Computed properties of LaLuAl2O6 (P4/mmm)

This crystal was modelled from LaYAl2O6 (P4/mmm; itself made from LaAlO3 by substitution) by replacing Y by Lu.

Method
PBE: plane-wave DFT (VASP), gave the structure
HSE06@PBE: hybrid DFT (GPAW), at the PBE geometry
MACE-MPA-0: machine-learned potential, relaxed for itself

Computing times, on virtual CPUs of a shared server
Method | k-points | One run
PBE (VASP) | 7×7×4 | not given
r2SCAN (VASP) | 7×7×4 | not given
HSE06@PBE (GPAW) | 4×4×2 | 6 min on 2 CPUs
MACE-MPA-0 | n/a | under 1 s on 1 CPU
One run is the wall time to compute the 10-atom cell from scratch, at fixed geometry with those k-points, plus any analysis of its bands, orbitals and charges, which differs between methods.

A machine-learned potential finds that this structure, once disturbed, distorts and gains at least 93 meV per atom. PBE (VASP): With the Lu_3 pseudopotential, Lu's bonds to O and F come out up to about 1% shorter than in all-electron runs with the same functional, and volumes up to 4% smaller.

Structure
The crystal is tetragonal (P4/mmm). Its primitive cell in JSON:
{"lattice_angstrom": [[3.7454, 0.0, 0.0], [0.0, 3.7454, 0.0], [0.0, 0.0, 7.4867]], "species": ["O", "O", "O", "O", "O", "O", "Al", "Al", "Lu", "La"], "fractional": [[0.0, 0.5, 0.7598], [0.0, 0.0, 0.0], [0.5, 0.0, 0.7598], [0.0, 0.5, 0.2402], [0.0, 0.0, 0.5], [0.5, 0.0, 0.2402], [0.0, 0.0, 0.7568], [0.0, 0.0, 0.2432], [0.5, 0.5, 0.0], [0.5, 0.5, 0.5]]}

Al has 6 O at 1.82 to 1.92 Å.

Stability
At 0 K, MACE-MPA-0 finds it unstable, with imaginary vibration at the zone centre (down to 108i cm⁻¹).

Properties
Property | Method and value
Band gap (eV) | PBE gives 3.23, HSE06@PBE gives 4.89
Formation energy (eV/atom) | PBE gives −3.222, MACE-MPA-0 gives −3.373
Volume per atom (Å³) | PBE gives 10.50, MACE-MPA-0 gives 10.47
Bulk modulus (GPa) | MACE-MPA-0 gives 194
Harmonic-mean electron mass (m_e) | PBE gives 0.533

In PBE the gap is indirect; the valence edge is mainly O p; the conduction edge is mainly La d and Lu d.